Relaxed structures: In2Ga3As5

In In2Ga3As5, every As atom was replaced by N, P or Sb. Each began in the structure of In2Ga3As5, and the atoms and the lattice relaxed within its symmetry.

In2Ga3As5 (C2), relaxed in PBE (our DFT code):
{"group": "C2", "cell": {"a": 13.2, "b": 5.925, "c": 9.337, "beta": 134.75}, "sites": [["As", "2b", 0, 0.5184, 0.5], ["As", "4c", 0.0859, 0.0503, 0.2828], ["As", "4c", 0.1942, 0.5647, 0.0855], ["Ga", "2a", 0, 0.8022, 0], ["Ga", "4c", 0.1043, 0.2999, 0.8072], ["In", "4c", 0.2, 0.7997, 0.6037]]}

In2Ga3As5 (C2), relaxed in r2SCAN+SOC (our DFT code):
{"group": "C2", "cell": {"a": 13.017, "b": 5.845, "c": 9.209, "beta": 134.75}, "sites": [["As", "2b", 0, 0.5175, 0.5], ["As", "4c", 0.0856, 0.0503, 0.2823], ["As", "4c", 0.194, 0.5651, 0.085], ["Ga", "2a", 0, 0.8022, 0], ["Ga", "4c", 0.1044, 0.2998, 0.8073], ["In", "4c", 0.1999, 0.7998, 0.6038]]}

In2Ga3As5 (C2), relaxed in PBE+D3 (SIESTA):
{"group": "C2", "cell": {"a": 13.183, "b": 5.922, "c": 9.327, "beta": 134.71}, "sites": [["As", "2b", 0, 0.5189, 0.5], ["As", "4c", 0.0866, 0.0503, 0.2836], ["As", "4c", 0.1943, 0.5644, 0.0859], ["Ga", "2a", 0, 0.8023, 0], ["Ga", "4c", 0.1042, 0.2998, 0.8072], ["In", "4c", 0.1998, 0.7999, 0.6037]]}

In2Ga3N5 (C2), relaxed in PBE (our DFT code):
{"group": "C2", "cell": {"a": 10.541, "b": 4.754, "c": 7.463, "beta": 134.52}, "sites": [["Ga", "2a", 0, 0.803, 0], ["Ga", "4c", 0.1054, 0.2997, 0.8076], ["In", "4c", 0.2012, 0.8005, 0.6059], ["N", "2b", 0, 0.5067, 0.5], ["N", "4c", 0.0793, 0.0499, 0.275], ["N", "4c", 0.191, 0.5701, 0.0779]]}

In2Ga3N5 (C2), relaxed in PBE+D3 (SIESTA):
{"group": "C2", "cell": {"a": 10.531, "b": 4.756, "c": 7.457, "beta": 134.47}, "sites": [["Ga", "2a", 0, 0.8026, 0], ["Ga", "4c", 0.1057, 0.2998, 0.8083], ["In", "4c", 0.2011, 0.8007, 0.6061], ["N", "2b", 0, 0.5057, 0.5], ["N", "4c", 0.0791, 0.0498, 0.2747], ["N", "4c", 0.1908, 0.5705, 0.0776]]}

In2Ga3P5 (C2), relaxed in PBE (our DFT code):
{"group": "C2", "cell": {"a": 12.669, "b": 5.689, "c": 8.963, "beta": 134.75}, "sites": [["Ga", "2a", 0, 0.8022, 0], ["Ga", "4c", 0.1045, 0.2999, 0.8073], ["In", "4c", 0.2002, 0.7999, 0.604], ["P", "2b", 0, 0.5169, 0.5], ["P", "4c", 0.0849, 0.0502, 0.2815], ["P", "4c", 0.1937, 0.5655, 0.0843]]}

In2Ga3P5 (C2), relaxed in PBE+D3 (SIESTA):
{"group": "C2", "cell": {"a": 12.662, "b": 5.687, "c": 8.958, "beta": 134.74}, "sites": [["Ga", "2a", 0, 0.8019, 0], ["Ga", "4c", 0.1046, 0.2999, 0.8076], ["In", "4c", 0.2001, 0.7999, 0.6042], ["P", "2b", 0, 0.517, 0.5], ["P", "4c", 0.0853, 0.0502, 0.282], ["P", "4c", 0.1938, 0.5655, 0.0846]]}

In2Ga3Sb5 (C2), relaxed in r2SCAN+SOC (our DFT code):
{"group": "C2", "cell": {"a": 14.055, "b": 6.306, "c": 9.941, "beta": 134.8}, "sites": [["Ga", "2a", 0, 0.8017, 0], ["Ga", "4c", 0.104, 0.2999, 0.8071], ["In", "4c", 0.1997, 0.7998, 0.6032], ["Sb", "2b", 0, 0.5207, 0.5], ["Sb", "4c", 0.0873, 0.0504, 0.2843], ["Sb", "4c", 0.1949, 0.5636, 0.087]]}

In2Ga3Sb5 (C2), relaxed in PBE+D3 (SIESTA):
{"group": "C2", "cell": {"a": 14.193, "b": 6.366, "c": 10.039, "beta": 134.79}, "sites": [["Ga", "2a", 0, 0.8016, 0], ["Ga", "4c", 0.1038, 0.3, 0.807], ["In", "4c", 0.1996, 0.7998, 0.6032], ["Sb", "2b", 0, 0.5218, 0.5], ["Sb", "4c", 0.0882, 0.0503, 0.2854], ["Sb", "4c", 0.1952, 0.5631, 0.0878]]}

In2Ga3P5 (C2), held on the lattice of In2Ga3As5, relaxed in PBE (our DFT code):
{"group": "C2", "cell": {"a": 13.2, "b": 5.925, "c": 9.337, "beta": 134.75}, "sites": [["Ga", "2a", 0, 0.8038, 0], ["Ga", "4c", 0.1042, 0.2997, 0.8062], ["In", "4c", 0.2006, 0.799, 0.6039], ["P", "2b", 0, 0.5199, 0.5], ["P", "4c", 0.0856, 0.0502, 0.2824], ["P", "4c", 0.1943, 0.5642, 0.0855]]}

In2Ga3P5 (C2), held on the lattice of In2Ga3As5, relaxed in PBE+D3 (SIESTA):
{"group": "C2", "cell": {"a": 13.183, "b": 5.922, "c": 9.327, "beta": 134.71}, "sites": [["Ga", "2a", 0, 0.8036, 0], ["Ga", "4c", 0.1042, 0.2997, 0.8063], ["In", "4c", 0.2005, 0.7992, 0.604], ["P", "2b", 0, 0.5199, 0.5], ["P", "4c", 0.0858, 0.0502, 0.2827], ["P", "4c", 0.1942, 0.5641, 0.0855]]}
